Relaxed structures: Pd2Al3

In Pd2Al3, one Pd atom in 18 was replaced by Ti, V or W. All runs used one cell of 45 atoms, in which the atoms and the lattice relaxed.

Ti substituting for Pd in Pd2Al3 (P-3m1), 1 in 18, relaxed in r2SCAN:
{"group": "R3m", "cell": {"a": 12.701, "c": 15.532}, "sites": [["Al", "3a", 0, 0, 0.098], ["Al", "3a", 0, 0, 0.4346], ["Al", "3a", 0, 0, 0.7709], ["Al", "9b", 0.1017, 0.5508, 0.8802], ["Al", "9b", 0.1107, 0.5553, 0.2243], ["Al", "9b", 0.111, 0.5555, 0.5543], ["Al", "9b", 0.219, 0.438, 0.0106], ["Al", "9b", 0.2217, 0.4433, 0.6736], ["Al", "9b", 0.2218, 0.1109, 0.6741], ["Al", "18c", 0.0012, 0.3303, 0.7722], ["Pd", "3a", 0, 0, 0.6078], ["Pd", "3a", 0, 0, 0.9402], ["Pd", "9b", 0.2187, 0.1094, 0.1721], ["Pd", "9b", 0.2202, 0.1101, 0.5047], ["Pd", "9b", 0.2219, 0.4438, 0.5036], ["Pd", "18c", 0.0006, 0.3336, 0.9428], ["Ti", "3a", 0, 0, 0.2659]]}

Ti substituting for Pd in Pd2Al3 (P-3m1), 1 in 18, relaxed in PBEsol:
{"group": "R3m", "cell": {"a": 12.667, "c": 15.486}, "sites": [["Al", "3a", 0, 0, 0.0983], ["Al", "3a", 0, 0, 0.4349], ["Al", "3a", 0, 0, 0.7707], ["Al", "9b", 0.1025, 0.5512, 0.8805], ["Al", "9b", 0.1107, 0.5554, 0.2243], ["Al", "9b", 0.1111, 0.5555, 0.5543], ["Al", "9b", 0.2193, 0.4385, 0.0104], ["Al", "9b", 0.2217, 0.4434, 0.6738], ["Al", "9b", 0.2218, 0.1109, 0.6743], ["Al", "18c", 0.0011, 0.3304, 0.7719], ["Pd", "3a", 0, 0, 0.6073], ["Pd", "3a", 0, 0, 0.9398], ["Pd", "9b", 0.219, 0.1095, 0.1724], ["Pd", "9b", 0.2202, 0.1101, 0.5051], ["Pd", "9b", 0.2219, 0.4438, 0.5041], ["Pd", "18c", 0.0006, 0.3336, 0.9423], ["Ti", "3a", 0, 0, 0.2662]]}

Ti substituting for Pd in Pd2Al3 (P-3m1), 1 in 18, relaxed in HSE06:
{"group": "R3m", "cell": {"a": 12.702, "c": 15.515}, "sites": [["Al", "3a", 0, 0, 0.0975], ["Al", "3a", 0, 0, 0.4337], ["Al", "3a", 0, 0, 0.771], ["Al", "9b", 0.101, 0.5505, 0.8786], ["Al", "9b", 0.1106, 0.5553, 0.2247], ["Al", "9b", 0.111, 0.5555, 0.5541], ["Al", "9b", 0.2188, 0.4376, 0.0111], ["Al", "9b", 0.2216, 0.4432, 0.6739], ["Al", "9b", 0.2217, 0.1108, 0.6744], ["Al", "18c", 0.0015, 0.3298, 0.7721], ["Pd", "3a", 0, 0, 0.6075], ["Pd", "3a", 0, 0, 0.9397], ["Pd", "9b", 0.2176, 0.1088, 0.1732], ["Pd", "9b", 0.2195, 0.1097, 0.5053], ["Pd", "9b", 0.2217, 0.4435, 0.5043], ["Pd", "18c", 0.0009, 0.334, 0.9423], ["Ti", "3a", 0, 0, 0.2653]]}

V substituting for Pd in Pd2Al3 (P-3m1), 1 in 18, spin-polarized, relaxed in r2SCAN (doubtful: the k-mesh, or the interpolation on it, may be too coarse):
{"group": "R3m", "cell": {"a": 12.693, "c": 15.481}, "sites": [["Al", "3a", 0, 0, 0.1038], ["Al", "3a", 0, 0, 0.4374], ["Al", "3a", 0, 0, 0.7684], ["Al", "9b", 0.1071, 0.5535, 0.5522], ["Al", "9b", 0.111, 0.5555, 0.2207], ["Al", "9b", 0.1111, 0.5555, 0.8899], ["Al", "9b", 0.2212, 0.4424, 0.6751], ["Al", "9b", 0.2218, 0.4436, 0.3403], ["Al", "9b", 0.2218, 0.1109, 0.3405], ["Al", "18c", 0.001, 0.3355, 0.1049], ["Pd", "3a", 0, 0, 0.2742], ["Pd", "3a", 0, 0, 0.6075], ["Pd", "9b", 0.2209, 0.1105, 0.8374], ["Pd", "9b", 0.222, 0.444, 0.17], ["Pd", "9b", 0.2221, 0.4442, 0.8374], ["Pd", "18c", 0.0005, 0.3338, 0.2753], ["V", "3a", 0, 0, 0.9366]]}

V substituting for Pd in Pd2Al3 (P-3m1), 1 in 18, spin-polarized, relaxed in PBEsol (doubtful: the k-mesh, or the interpolation on it, may be too coarse):
{"group": "R3m", "cell": {"a": 12.645, "c": 15.458}, "sites": [["Al", "3a", 0, 0, 0.102], ["Al", "3a", 0, 0, 0.4349], ["Al", "3a", 0, 0, 0.7703], ["Al", "9b", 0.1077, 0.5539, 0.8876], ["Al", "9b", 0.1109, 0.5555, 0.5538], ["Al", "9b", 0.1111, 0.2221, 0.5563], ["Al", "9b", 0.2218, 0.1109, 0.674], ["Al", "9b", 0.2218, 0.1109, 0.3418], ["Al", "9b", 0.222, 0.4439, 0.6738], ["Al", "18c", 0.0006, 0.3353, 0.438], ["Pd", "3a", 0, 0, 0.6063], ["Pd", "3a", 0, 0, 0.9407], ["Pd", "9b", 0.2207, 0.1104, 0.1711], ["Pd", "9b", 0.2218, 0.4436, 0.1713], ["Pd", "9b", 0.222, 0.444, 0.5036], ["Pd", "18c", 0.0007, 0.334, 0.6083], ["V", "3a", 0, 0, 0.2688]]}

V substituting for Pd in Pd2Al3 (P-3m1), 1 in 18, spin-polarized, relaxed in HSE06 (doubtful: the k-mesh, or the interpolation on it, may be too coarse):
{"group": "R3m", "cell": {"a": 12.7, "c": 15.461}, "sites": [["Al", "3a", 0, 0, 0.1016], ["Al", "3a", 0, 0, 0.4378], ["Al", "3a", 0, 0, 0.7706], ["Al", "9b", 0.107, 0.5535, 0.8849], ["Al", "9b", 0.111, 0.5555, 0.5539], ["Al", "9b", 0.1111, 0.2222, 0.5568], ["Al", "9b", 0.2209, 0.4418, 0.0086], ["Al", "9b", 0.2218, 0.4437, 0.6738], ["Al", "9b", 0.2218, 0.1109, 0.6739], ["Al", "18c", 0.0011, 0.3357, 0.4381], ["Pd", "3a", 0, 0, 0.6073], ["Pd", "3a", 0, 0, 0.9402], ["Pd", "9b", 0.2208, 0.1104, 0.1712], ["Pd", "9b", 0.2219, 0.4439, 0.5038], ["Pd", "9b", 0.2222, 0.4444, 0.1713], ["Pd", "18c", 0.0001, 0.3328, 0.9414], ["V", "3a", 0, 0, 0.2704]]}

W substituting for Pd in Pd2Al3 (P-3m1), 1 in 18, relaxed in r2SCAN:
{"group": "R3m", "cell": {"a": 12.671, "c": 15.567}, "sites": [["Al", "3a", 0, 0, 0.2299], ["Al", "3a", 0, 0, 0.5641], ["Al", "3a", 0, 0, 0.8957], ["Al", "9b", 0.1095, 0.219, 0.6588], ["Al", "9b", 0.1107, 0.2214, 0.3263], ["Al", "9b", 0.1108, 0.5554, 0.6604], ["Al", "9b", 0.2214, 0.4428, 0.4412], ["Al", "9b", 0.2219, 0.1109, 0.4448], ["Al", "9b", 0.222, 0.111, 0.113], ["Al", "18c", 0.0017, 0.3336, 0.8957], ["Pd", "3a", 0, 0, 0.0576], ["Pd", "3a", 0, 0, 0.3947], ["Pd", "9b", 0.1075, 0.5537, 0.1619], ["Pd", "9b", 0.1078, 0.5539, 0.4986], ["Pd", "9b", 0.1111, 0.5555, 0.8307], ["Pd", "18c", 0.0009, 0.3323, 0.0581], ["W", "3a", 0, 0, 0.7283]]}

W substituting for Pd in Pd2Al3 (P-3m1), 1 in 18, relaxed in PBEsol:
{"group": "R3m", "cell": {"a": 12.638, "c": 15.525}, "sites": [["Al", "3a", 0, 0, 0.2301], ["Al", "3a", 0, 0, 0.564], ["Al", "3a", 0, 0, 0.8961], ["Al", "9b", 0.1096, 0.2193, 0.6586], ["Al", "9b", 0.1107, 0.2214, 0.3261], ["Al", "9b", 0.1108, 0.5554, 0.6602], ["Al", "9b", 0.2213, 0.4426, 0.4412], ["Al", "9b", 0.2219, 0.111, 0.4449], ["Al", "9b", 0.2221, 0.111, 0.113], ["Al", "18c", 0.0014, 0.3334, 0.8958], ["Pd", "3a", 0, 0, 0.0582], ["Pd", "3a", 0, 0, 0.395], ["Pd", "9b", 0.1078, 0.5539, 0.1615], ["Pd", "9b", 0.1083, 0.5541, 0.4981], ["Pd", "9b", 0.111, 0.5555, 0.8303], ["Pd", "18c", 0.0008, 0.3322, 0.0586], ["W", "3a", 0, 0, 0.7285]]}

W substituting for Pd in Pd2Al3 (P-3m1), 1 in 18, relaxed in HSE06:
{"group": "R3m", "cell": {"a": 12.669, "c": 15.569}, "sites": [["Al", "3a", 0, 0, 0.2284], ["Al", "3a", 0, 0, 0.5636], ["Al", "3a", 0, 0, 0.8977], ["Al", "9b", 0.109, 0.2179, 0.992], ["Al", "9b", 0.1107, 0.2213, 0.6595], ["Al", "9b", 0.1111, 0.2222, 0.327], ["Al", "9b", 0.2216, 0.1108, 0.7783], ["Al", "9b", 0.2217, 0.4433, 0.7734], ["Al", "9b", 0.2219, 0.1109, 0.4467], ["Al", "18c", 0.0018, 0.3333, 0.2293], ["Pd", "3a", 0, 0, 0.3911], ["Pd", "3a", 0, 0, 0.7292], ["Pd", "9b", 0.1066, 0.5533, 0.4947], ["Pd", "9b", 0.1072, 0.5536, 0.8318], ["Pd", "9b", 0.1109, 0.5555, 0.1637], ["Pd", "18c", 0.0011, 0.3322, 0.3919], ["W", "3a", 0, 0, 0.0615]]}
